Relaxed structures: TiMoS3Se

In TiMoS3Se, every Mo atom was replaced by W or Re. Each began in the structure of TiMoS3Se, and the atoms and the lattice relaxed within its symmetry.

TiMoS3Se (R3m), relaxed in rVV10 (our DFT code):
{"group": "R3m", "cell": {"a": 3.33, "c": 36.767}, "sites": [["Mo", "3a", 0, 0, 0.003], ["S", "3a", 0, 0, 0.1239], ["S", "3a", 0, 0, 0.2067], ["S", "3a", 0, 0, 0.7109], ["Se", "3a", 0, 0, 0.6232], ["Ti", "3a", 0, 0, 0.4984]]}

TiMoS3Se (R3m), relaxed in BEEF-vdW (VASP):
{"group": "R3m", "cell": {"a": 3.311, "c": 39.377}, "sites": [["Mo", "3a", 0, 0, 0.9974], ["S", "3a", 0, 0, 0.2924], ["S", "3a", 0, 0, 0.796], ["S", "3a", 0, 0, 0.873], ["Se", "3a", 0, 0, 0.3738], ["Ti", "3a", 0, 0, 0.5013]]}

TiMoS3Se (R3m), relaxed in r2SCAN+rVV10 (our DFT code):
{"group": "R3m", "cell": {"a": 3.288, "c": 36.906}, "sites": [["Mo", "3a", 0, 0, 0.9971], ["S", "3a", 0, 0, 0.2898], ["S", "3a", 0, 0, 0.794], ["S", "3a", 0, 0, 0.8756], ["Se", "3a", 0, 0, 0.3758], ["Ti", "3a", 0, 0, 0.5017]]}

TiMoS3Se (R3m), relaxed in HSE06+D3(BJ) (our DFT code):
{"group": "R3m", "cell": {"a": 3.225, "c": 35.445}, "sites": [["Mo", "3a", 0, 0, 0.003], ["S", "3a", 0, 0, 0.1229], ["S", "3a", 0, 0, 0.2074], ["S", "3a", 0, 0, 0.7119], ["Se", "3a", 0, 0, 0.6226], ["Ti", "3a", 0, 0, 0.4982]]}

TiMoS3Se (R3m), relaxed in LDA (SIESTA):
{"group": "R3m", "cell": {"a": 3.241, "c": 35.21}, "sites": [["Mo", "3a", 0, 0, 0.0035], ["S", "3a", 0, 0, 0.1222], ["S", "3a", 0, 0, 0.2078], ["S", "3a", 0, 0, 0.7127], ["Se", "3a", 0, 0, 0.6217], ["Ti", "3a", 0, 0, 0.4981]]}

TiWS3Se (R3m), relaxed in rVV10 (our DFT code):
{"group": "R3m", "cell": {"a": 3.327, "c": 36.968}, "sites": [["S", "3a", 0, 0, 0.1241], ["S", "3a", 0, 0, 0.2065], ["S", "3a", 0, 0, 0.7108], ["Se", "3a", 0, 0, 0.6232], ["Ti", "3a", 0, 0, 0.4984], ["W", "3a", 0, 0, 0.003]]}

TiWS3Se (R3m), relaxed in r2SCAN+rVV10 (our DFT code):
{"group": "R3m", "cell": {"a": 3.283, "c": 37.065}, "sites": [["S", "3a", 0, 0, 0.2899], ["S", "3a", 0, 0, 0.7941], ["S", "3a", 0, 0, 0.8755], ["Se", "3a", 0, 0, 0.3758], ["Ti", "3a", 0, 0, 0.5016], ["W", "3a", 0, 0, 0.9971]]}

TiWS3Se (R3m), relaxed in HSE06+D3(BJ) (our DFT code):
{"group": "R3m", "cell": {"a": 3.227, "c": 35.549}, "sites": [["S", "3a", 0, 0, 0.123], ["S", "3a", 0, 0, 0.2073], ["S", "3a", 0, 0, 0.7121], ["Se", "3a", 0, 0, 0.6224], ["Ti", "3a", 0, 0, 0.4983], ["W", "3a", 0, 0, 0.003]]}

TiReS3Se (R3m), spin-polarized, unstable to distortion according to a learned potential, relaxed in rVV10 (our DFT code):
{"group": "R3m", "cell": {"a": 3.365, "c": 35.312}, "sites": [["Re", "3a", 0, 0, 0.9984], ["S", "3a", 0, 0, 0.2908], ["S", "3a", 0, 0, 0.7902], ["S", "3a", 0, 0, 0.8756], ["Se", "3a", 0, 0, 0.3789], ["Ti", "3a", 0, 0, 0.5001]]}

TiReS3Se (R3m), spin-polarized, unstable to distortion according to a learned potential, relaxed in BEEF-vdW (VASP):
{"group": "R3m", "cell": {"a": 3.354, "c": 36.648}, "sites": [["Re", "3a", 0, 0, 0.0002], ["S", "3a", 0, 0, 0.1274], ["S", "3a", 0, 0, 0.2093], ["S", "3a", 0, 0, 0.7057], ["Se", "3a", 0, 0, 0.6221], ["Ti", "3a", 0, 0, 0.5013]]}

TiReS3Se (R3m), spin-polarized, unstable to distortion according to a learned potential, relaxed in r2SCAN+rVV10 (our DFT code):
{"group": "R3m", "cell": {"a": 3.319, "c": 35.361}, "sites": [["Re", "3a", 0, 0, 0.9986], ["S", "3a", 0, 0, 0.2915], ["S", "3a", 0, 0, 0.7907], ["S", "3a", 0, 0, 0.8753], ["Se", "3a", 0, 0, 0.3779], ["Ti", "3a", 0, 0, 0.5]]}

TiReS3Se (R3m), spin-polarized, unstable to distortion according to a learned potential, relaxed in HSE06+D3(BJ) (our DFT code):
{"group": "R3m", "cell": {"a": 3.258, "c": 33.942}, "sites": [["Re", "3a", 0, 0, 0.9985], ["S", "3a", 0, 0, 0.2897], ["S", "3a", 0, 0, 0.7892], ["S", "3a", 0, 0, 0.8767], ["Se", "3a", 0, 0, 0.3799], ["Ti", "3a", 0, 0, 0.5001]]}

TiReS3Se (R3m), spin-polarized, unstable to distortion according to a learned potential, relaxed in LDA (SIESTA):
{"group": "R3m", "cell": {"a": 3.261, "c": 34.01}, "sites": [["Re", "3a", 0, 0, 0.9975], ["S", "3a", 0, 0, 0.2884], ["S", "3a", 0, 0, 0.7893], ["S", "3a", 0, 0, 0.8773], ["Se", "3a", 0, 0, 0.3811], ["Ti", "3a", 0, 0, 0.5005]]}
